Relaxed structures: Sc2OsNi

In Sc2OsNi, every Ni atom was replaced by Cu, Pd or Au. Each began in the structure of Sc2OsNi, and the atoms and the lattice relaxed within its symmetry.

Sc2OsNi (P4/mmm), relaxed in OFR2 (VASP):
{"group": "P4/mmm", "cell": {"a": 3.199, "c": 6.205}, "sites": [["Ni", "1c", 0.5, 0.5, 0], ["Os", "1d", 0.5, 0.5, 0.5], ["Sc", "2g", 0, 0, 0.2511]]}

Sc2OsNi (P4/mmm), relaxed in HSEsol (our DFT code):
{"group": "P4/mmm", "cell": {"a": 3.187, "c": 6.167}, "sites": [["Ni", "1c", 0.5, 0.5, 0], ["Os", "1d", 0.5, 0.5, 0.5], ["Sc", "2g", 0, 0, 0.253]]}

Sc2OsCu (P4/mmm), relaxed in PBEsol (our DFT code):
{"group": "P4/mmm", "cell": {"a": 3.202, "c": 6.399}, "sites": [["Cu", "1c", 0.5, 0.5, 0], ["Os", "1d", 0.5, 0.5, 0.5], ["Sc", "2g", 0, 0, 0.2601]]}

Sc2OsCu (P4/mmm), relaxed in LDA (VASP):
{"group": "P4/mmm", "cell": {"a": 3.179, "c": 6.319}, "sites": [["Cu", "1c", 0.5, 0.5, 0], ["Os", "1d", 0.5, 0.5, 0.5], ["Sc", "2g", 0, 0, 0.2584]]}

Sc2OsCu (P4/mmm), relaxed in OFR2 (VASP):
{"group": "P4/mmm", "cell": {"a": 3.219, "c": 6.407}, "sites": [["Cu", "1c", 0.5, 0.5, 0], ["Os", "1d", 0.5, 0.5, 0.5], ["Sc", "2g", 0, 0, 0.2602]]}

Sc2OsCu (P4/mmm), relaxed in HSEsol (our DFT code):
{"group": "P4/mmm", "cell": {"a": 3.202, "c": 6.497}, "sites": [["Cu", "1c", 0.5, 0.5, 0], ["Os", "1d", 0.5, 0.5, 0.5], ["Sc", "2g", 0, 0, 0.2658]]}

Sc2OsCu (P4/mmm), relaxed in HSE06 (our DFT code):
{"group": "P4/mmm", "cell": {"a": 3.228, "c": 6.59}, "sites": [["Cu", "1c", 0.5, 0.5, 0], ["Os", "1d", 0.5, 0.5, 0.5], ["Sc", "2g", 0, 0, 0.2676]]}

Sc2OsPd (P4/mmm), relaxed in PBEsol (our DFT code):
{"group": "P4/mmm", "cell": {"a": 3.233, "c": 6.367}, "sites": [["Os", "1d", 0.5, 0.5, 0.5], ["Pd", "1c", 0.5, 0.5, 0], ["Sc", "2g", 0, 0, 0.2613]]}

Sc2OsPd (P4/mmm), relaxed in LDA (VASP):
{"group": "P4/mmm", "cell": {"a": 3.21, "c": 6.299}, "sites": [["Os", "1d", 0.5, 0.5, 0.5], ["Pd", "1c", 0.5, 0.5, 0], ["Sc", "2g", 0, 0, 0.2601]]}

Sc2OsPd (P4/mmm), relaxed in OFR2 (VASP):
{"group": "P4/mmm", "cell": {"a": 3.246, "c": 6.389}, "sites": [["Os", "1d", 0.5, 0.5, 0.5], ["Pd", "1c", 0.5, 0.5, 0], ["Sc", "2g", 0, 0, 0.2617]]}

Sc2OsPd (P4/mmm), relaxed in HSEsol (our DFT code):
{"group": "P4/mmm", "cell": {"a": 3.232, "c": 6.375}, "sites": [["Os", "1d", 0.5, 0.5, 0.5], ["Pd", "1c", 0.5, 0.5, 0], ["Sc", "2g", 0, 0, 0.2635]]}

Sc2OsPd (P4/mmm), relaxed in HSE06 (our DFT code):
{"group": "P4/mmm", "cell": {"a": 3.259, "c": 6.445}, "sites": [["Os", "1d", 0.5, 0.5, 0.5], ["Pd", "1c", 0.5, 0.5, 0], ["Sc", "2g", 0, 0, 0.2646]]}

Sc2OsAu (P4/mmm), relaxed in PBEsol (our DFT code):
{"group": "P4/mmm", "cell": {"a": 3.218, "c": 6.74}, "sites": [["Au", "1c", 0.5, 0.5, 0], ["Os", "1d", 0.5, 0.5, 0.5], ["Sc", "2g", 0, 0, 0.2716]]}

Sc2OsAu (P4/mmm), relaxed in LDA (VASP):
{"group": "P4/mmm", "cell": {"a": 3.194, "c": 6.686}, "sites": [["Au", "1c", 0.5, 0.5, 0], ["Os", "1d", 0.5, 0.5, 0.5], ["Sc", "2g", 0, 0, 0.2708]]}

Sc2OsAu (P4/mmm), relaxed in OFR2 (VASP):
{"group": "P4/mmm", "cell": {"a": 3.235, "c": 6.733}, "sites": [["Au", "1c", 0.5, 0.5, 0], ["Os", "1d", 0.5, 0.5, 0.5], ["Sc", "2g", 0, 0, 0.2712]]}

Sc2OsAu (P4/mmm), relaxed in HSEsol (our DFT code):
{"group": "P4/mmm", "cell": {"a": 3.233, "c": 6.67}, "sites": [["Au", "1c", 0.5, 0.5, 0], ["Os", "1d", 0.5, 0.5, 0.5], ["Sc", "2g", 0, 0, 0.2724]]}

Sc2OsAu (P4/mmm), relaxed in HSE06 (our DFT code):
{"group": "P4/mmm", "cell": {"a": 3.26, "c": 6.744}, "sites": [["Au", "1c", 0.5, 0.5, 0], ["Os", "1d", 0.5, 0.5, 0.5], ["Sc", "2g", 0, 0, 0.2734]]}

Sc2OsPd (P4/mmm), held on the lattice of Sc2OsNi, relaxed in r2SCAN (our DFT code):
{"group": "P4/mmm", "cell": {"a": 3.212, "c": 6.226}, "sites": [["Os", "1d", 0.5, 0.5, 0.5], ["Pd", "1c", 0.5, 0.5, 0], ["Sc", "2g", 0, 0, 0.2594]]}

Sc2OsPd (P4/mmm), held on the lattice of Sc2OsNi, relaxed in PBEsol (our DFT code):
{"group": "P4/mmm", "cell": {"a": 3.185, "c": 6.179}, "sites": [["Os", "1d", 0.5, 0.5, 0.5], ["Pd", "1c", 0.5, 0.5, 0], ["Sc", "2g", 0, 0, 0.2586]]}

Sc2OsPd (P4/mmm), held on the lattice of Sc2OsNi, relaxed in LDA (VASP):
{"group": "P4/mmm", "cell": {"a": 3.159, "c": 6.121}, "sites": [["Os", "1d", 0.5, 0.5, 0.5], ["Pd", "1c", 0.5, 0.5, 0], ["Sc", "2g", 0, 0, 0.2575]]}

Sc2OsPd (P4/mmm), held on the lattice of Sc2OsNi, relaxed in OFR2 (VASP):
{"group": "P4/mmm", "cell": {"a": 3.199, "c": 6.203}, "sites": [["Os", "1d", 0.5, 0.5, 0.5], ["Pd", "1c", 0.5, 0.5, 0], ["Sc", "2g", 0, 0, 0.2589]]}

Sc2OsPd (P4/mmm), held on the lattice of Sc2OsNi, relaxed in HSEsol (our DFT code):
{"group": "P4/mmm", "cell": {"a": 3.188, "c": 6.166}, "sites": [["Os", "1d", 0.5, 0.5, 0.5], ["Pd", "1c", 0.5, 0.5, 0], ["Sc", "2g", 0, 0, 0.2602]]}

Sc2OsPd (P4/mmm), held on the lattice of Sc2OsNi, relaxed in HSE06 (our DFT code):
{"group": "P4/mmm", "cell": {"a": 3.216, "c": 6.237}, "sites": [["Os", "1d", 0.5, 0.5, 0.5], ["Pd", "1c", 0.5, 0.5, 0], ["Sc", "2g", 0, 0, 0.2613]]}
